Crystal record: PrCo6Cu3In2 (P63/mmc)

The starting structure is that of Mg2LaCu9 (P63/mmc), with La replaced by Pr, the Cu on one of its sites replaced by Co, and Mg replaced by In.

VASP relaxed the atoms and the lattice in PBE, with PBE PAW potentials (Co, Cu, In_d, Pr_3), a 520 eV cutoff, Gaussian smearing of 0.1 eV and 6×6×2 k-points along the computed cell's own vectors. The spins are collinear and spin–orbit coupling is left out, so no moment has an orbital part. An atom's moment is the part within a sphere round it, so the atoms' moments needn't add up to the cell's. In a test, such moments on V to Ni lay typically 0.2 to 0.4 μB from measured ordered moments. In a test, a search of spin orders like the one below ended with antiparallel spins for three in four known antiferromagnets, and with parallel ones for seven in eight ferromagnets.

Computing times, on virtual CPUs of a shared Intel Xeon server
Method | k-points | Work | Runs | Total CPU time
PBE (VASP) | 6×6×2 | 1 cell of 24 atoms, relaxed | 4 | 6.5 h
A total includes any relaxation, mostly from another method's geometry, and further runs for band edges, spin states, other properties or references, whose cells and meshes can differ.

The 4f electrons of Pr are frozen in the core, as in Pr³⁺, so no computed moment includes theirs. By Hund's rules the free ion has 3.2 μB, from spin and orbit together, and a crystal's field can lower that. The PBE formation energy is against the pure elements, each relaxed by the same method, and has no fitted corrections. In a test on known compounds, such values lay typically 0.05 eV per atom from measured enthalpies, and over 0.18 in one case of ten. It doesn't show whether the crystal is stable against other compounds.

The crystal is hexagonal (P63/mmc). Its 24-atom cell in fractional coordinates:
a, b, c = 4.992, 4.992, 16.188 Å; α, β, γ = 90°, 90°, 120°
Co 0.3375 0.1688 0.6221
Co 0.1688 0.3375 0.1221
Co 0.1688 0.8312 0.1221
Co 0.8312 0.1688 0.6221
Co 0.8312 0.6625 0.6221
Co 0.6625 0.8312 0.3779
Co 0.1688 0.3375 0.3779
Co 0.6625 0.8312 0.1221
Co 0.1688 0.8312 0.3779
Co 0.8312 0.1688 0.8779
Co 0.3375 0.1688 0.8779
Co 0.8312 0.6625 0.8779
Cu 0 0 0.5
Cu 0 0 0
Cu 0 0 0.75
Cu 0 0 0.25
Cu 0.6667 0.3333 0.75
Cu 0.3333 0.6667 0.25
In 0.6667 0.3333 0.0407
In 0.3333 0.6667 0.5407
In 0.3333 0.6667 0.9593
In 0.6667 0.3333 0.4593
Pr 0.6667 0.3333 0.25
Pr 0.3333 0.6667 0.75

Spin moments in μB, without the 4f electrons of Pr, in the same order of atoms:
PBE: 1.37 1.37 1.37 1.37 1.37 1.37 1.37 1.37 1.37 1.37 1.37 1.37 0.02 0.02 0.01 0.01 0.00 0.00 −0.05 −0.05 −0.05 −0.05 −0.13 −0.13

Net spin moment of the 24-atom cell, without the 4f electrons of Pr: PBE gives 15.24 μB
Formation energy: PBE gives 0.013 eV/atom
Volume: PBE gives 14.56 Å³ per atom

In PBE the state given has parallel spins, and no gap or one of under 0.1 eV. Its spins started with sizes of 2.5 μB on Co. The crystal was first relaxed from a start with parallel spins, and two other patterns of signs were then tried at that geometry. The first state is the one given. The nearest other had antiparallel spins that cancel, and lay 7 meV per atom of Co above it. So small a difference leaves the true order open. The relaxation kept the symmetry of the atoms and their starting spins. Any distortions of under 0.02 Å were then averaged out.